YLuP2O8 (I-4m2)

YLuP2O8 was modelled from LuPO4 (I41/amd) by replacing 50% of the Lu by Y in an ordered pattern.

How was it computed?
VASP relaxed the cell in PBEsol, with PBE PAW potentials (O, P, Y_sv, Lu), a 520 eV cutoff, Gaussian smearing of 0.02 eV. That geometry also served for the hybrid HSE06@PBE (GPAW). A copy was also relaxed with the machine-learned potential PET-OMAD-S.

Computing times, on virtual CPUs of a shared server
Method | k-points | One run
PBEsol (VASP) | 5×5×5 | not given
mBJ (VASP) | 5×5×5 | not given
HSE06@PBE (GPAW) | 3×3×3 | 3 min on 4 CPUs
PET-OMAD-S | n/a | under 1 s on 1 CPU
One run is the wall time to compute the 12-atom cell from scratch, at fixed geometry with those k-points, plus any analysis of its bands, orbitals and charges, which differs between methods.

The formation energy's elemental references include orthorhombic P. The thermal expansion is from quasi-harmonic theory to first order, for the perfect crystal. Against 85 measured crystals, PBEsol's mean coefficient was typically 8% off in insulators and 12% in metals, mostly too low, and one time in ten a quarter off or more. The phonons were computed in supercells, with k-meshes of their own. The learned potential's expansion is only a rough guide: typically 10% off PBEsol's, and at times a third or more.

Where are the atoms?
The crystal is tetragonal, I-4m2 (No. 119), with a = 6.840 Å, c = 5.979 Å. Its sites are O 8i (0, 0.323, 0.089), 8i (0.176, 0, 0.337); P 2b (0, 0, 1/2), 2c (0, 1/2, 1/4); Y 2d (1/2, 0, 1/4); Lu 2a (0, 0, 0).

What does the calculation predict?
Method | Band gap (eV) | Formation energy (eV/atom) | Volume per atom (Å³) | Mean linear thermal expansion coefficient at 300 K (10⁻⁶/K)
PBEsol | 5.98 | −3.131 | 11.65 | 4.59
HSE06@PBE | 8.04 | n/a | n/a | n/a
PET-OMAD-S | n/a | n/a | 11.79 | 4.39

In PBEsol the gap is direct; the valence edge is mainly O p.

What is known of its stability?
At 0 K, PBEsol finds no imaginary vibration at the zone centre.